Computed properties of LiCaCoH6 (F-43m)

The starting structure is a calculated one, made by putting other elements into a structure from the Materials Project or the Crystallography Open Database and relaxing it with the learned potential PET-OMat.

How was it computed?
The geometry is from HSE06 (VASP, 520 eV cutoff) under symmetry constraints. Values from r2SCAN (VASP) and the machine-learned potential MACE-MPA-0+D3(BJ) follow a separate relaxation.

Computing times, on virtual CPUs of a shared Intel Xeon server
Method | k-points | One run
HSE06 (VASP) | 3×3×3 | not given
r2SCAN (VASP) | 6×6×6 | not given
LAK (VASP) | 6×6×6 | not given
TASK (VASP) | 6×6×6 | not given
HSEsol (VASP) | 4×4×4 | not given
MACE-MPA-0+D3(BJ) | n/a | under 1 s on 1 CPU
PBEsol+DMFT (w2dynamics) | 8×8×8 | 4.2 min on 8 CPUs
One run is the wall time to compute the 9-atom cell from scratch, at fixed geometry with those k-points, plus any analysis of its bands, orbitals and charges, which differs between methods. Semilocal runs correct the energies, forces and stresses of HSE06 (VASP) for a coarse k-mesh, and a single run's time leaves them out. DMFT's k-points and times are for primitive cells, which can have fewer atoms, and one run covers its bands and all the iterations of its loop.

The properties listed below are for a state with no moment on Co. The HSE06 k-mesh is coarse, which can put its gap about 0.05 eV off.

What does the calculation predict?
Band gap (eV): HSE06 gives 4.49, r2SCAN gives 2.51
Formation energy (eV/atom): HSE06 gives −0.482, r2SCAN gives −0.495, MACE-MPA-0+D3(BJ) gives −0.539
Volume per atom (Å³): HSE06 gives 8.54, r2SCAN gives 8.53, MACE-MPA-0+D3(BJ) gives 8.24
Bulk modulus (GPa): MACE-MPA-0+D3(BJ) gives 53
Harmonic-mean electron mass (m_e): r2SCAN gives 0.694
Shear modulus (GPa): MACE-MPA-0+D3(BJ) gives 34

Dynamical mean-field theory (PBEsol+DMFT in w2dynamics; U = 7.3 eV and J = 0.88 eV on Co d) describes the paramagnet at 600 K. Such results depend on U and J. The paramagnet is an insulator, but the Monte Carlo doesn't settle the size of its gap. It has no large unscreened d moment.

What is known of its stability?
At 0 K, PBEsol in the program GPAW finds no imaginary vibration at the zone centre.

Where are the atoms?
The crystal is cubic (F-43m). Its primitive cell in POSCAR format:
LiCaCoH6
1.0
0 3.3751 3.3751
3.3751 0 3.3751
3.3751 3.3751 0
H Li Ca Co
6 1 1 1
Direct
0.9765 0.5235 0.5235
0.9765 0.9765 0.5235
0.5235 0.9765 0.9765
0.5235 0.5235 0.9765
0.5235 0.9765 0.5235
0.9765 0.5235 0.9765
0 0 0
0.5 0.5 0.5
0.75 0.75 0.75

Co has 6 H at 1.53 Å.